Relaxed structures: AgCuAl

Shear strain was applied to AgCuAl between [1-100] and [11-20]. The strain is the decrease of the right angle between them, in hundredths of a radian. Only the atoms relaxed in the strained cells.

AgCuAl (P3m1), +2.25% shear strain between [1-100] and [11-20], relaxed in PBEsol (VASP):
3
Lattice="2.4474 1.4313 0 -2.4159 1.3766 0 0 0 6.387" pbc="T T T"
Ag 0.031 2.799 0.025
Cu -0.794 1.399 2.205
Al 0.826 1.418 4.157

AgCuAl (P3m1), +4.5% shear strain between [1-100] and [11-20], relaxed in PBEsol (VASP):
3
Lattice="2.4632 1.4586 0 -2.4001 1.3492 0 0 0 6.387" pbc="T T T"
Ag 0.06 2.792 0.025
Cu -0.776 1.392 2.205
Al 0.843 1.432 4.157

AgCuAl (P3m1), +6.75% shear strain between [1-100] and [11-20], relaxed in PBEsol (VASP):
3
Lattice="2.479 1.486 0 -2.3843 1.3218 0 0 0 6.387" pbc="T T T"
Ag 0.09 2.785 0.026
Cu -0.758 1.384 2.205
Al 0.858 1.447 4.156
